Relaxed structures: Mn2RuC6As6

In Mn2RuC6As6, every Ru atom was replaced by Fe or Os. Each began in the structure of Mn2RuC6As6, and the atoms and the lattice relaxed within its symmetry.

Mn2RuC6As6 (P-31m), spin-polarized, relaxed in r2SCAN:
{"group": "P-31m", "cell": {"a": 7.43, "c": 6.903}, "sites": [["As", "6k", 0, 0.4285, 0.228], ["C", "6k", 0, 0.2194, 0.3345], ["Mn", "2c", "1/3", "2/3", 0], ["Ru", "1b", 0, 0, 0.5]]}

Mn2RuC6As6 (P-31m), spin-polarized, relaxed in PBEsol:
{"group": "P-31m", "cell": {"a": 7.198, "c": 6.708}, "sites": [["As", "6k", 0, 0.4495, 0.2326], ["C", "6k", 0, 0.2268, 0.3328], ["Mn", "2c", "1/3", "2/3", 0], ["Ru", "1b", 0, 0, 0.5]]}

Mn2RuC6As6 (P-31m), spin-polarized, relaxed in HISS:
{"group": "P-31m", "cell": {"a": 7.575, "c": 6.831}, "sites": [["As", "6k", 0, 0.4194, 0.2324], ["C", "6k", 0, 0.216, 0.3357], ["Mn", "2c", "1/3", "2/3", 0], ["Ru", "1b", 0, 0, 0.5]]}

Mn2FeC6As6 (P-31m), spin-polarized, relaxed in r2SCAN:
{"group": "P-31m", "cell": {"a": 7.325, "c": 6.8}, "sites": [["As", "6k", 0, 0.4143, 0.2278], ["C", "6k", 0, 0.2049, 0.3419], ["Fe", "1b", 0, 0, 0.5], ["Mn", "2c", "1/3", "2/3", 0]]}

Mn2FeC6As6 (P-31m), spin-polarized, relaxed in PBEsol:
{"group": "P-31m", "cell": {"a": 7.112, "c": 6.669}, "sites": [["As", "6k", 0, 0.4317, 0.2303], ["C", "6k", 0, 0.2105, 0.3407], ["Fe", "1b", 0, 0, 0.5], ["Mn", "2c", "1/3", "2/3", 0]]}

Mn2FeC6As6 (P-31m), spin-polarized, relaxed in HISS:
{"group": "P-31m", "cell": {"a": 7.465, "c": 6.726}, "sites": [["As", "6k", 0, 0.4063, 0.2318], ["C", "6k", 0, 0.2026, 0.3434], ["Fe", "1b", 0, 0, 0.5], ["Mn", "2c", "1/3", "2/3", 0]]}

Mn2FeC6As6 (P-31m), spin-polarized, relaxed in HSE06:
{"group": "P-31m", "cell": {"a": 7.435, "c": 6.781}, "sites": [["As", "6k", 0, 0.4083, 0.2302], ["C", "6k", 0, 0.2025, 0.3429], ["Fe", "1b", 0, 0, 0.5], ["Mn", "2c", "1/3", "2/3", 0]]}

Mn2OsC6As6 (P-31m), spin-polarized, relaxed in PBEsol:
{"group": "P-31m", "cell": {"a": 7.195, "c": 6.678}, "sites": [["As", "6k", 0, 0.4523, 0.233], ["C", "6k", 0, 0.2281, 0.332], ["Mn", "2c", "1/3", "2/3", 0], ["Os", "1b", 0, 0, 0.5]]}

Mn2OsC6As6 (P-31m), spin-polarized, relaxed in HISS:
{"group": "P-31m", "cell": {"a": 7.578, "c": 6.848}, "sites": [["As", "6k", 0, 0.4196, 0.2318], ["C", "6k", 0, 0.2165, 0.3356], ["Mn", "2c", "1/3", "2/3", 0], ["Os", "1b", 0, 0, 0.5]]}

Mn2OsC6As6 (P-31m), spin-polarized, relaxed in HSE06:
{"group": "P-31m", "cell": {"a": 7.552, "c": 6.906}, "sites": [["As", "6k", 0, 0.4219, 0.23], ["C", "6k", 0, 0.2169, 0.3353], ["Mn", "2c", "1/3", "2/3", 0], ["Os", "1b", 0, 0, 0.5]]}
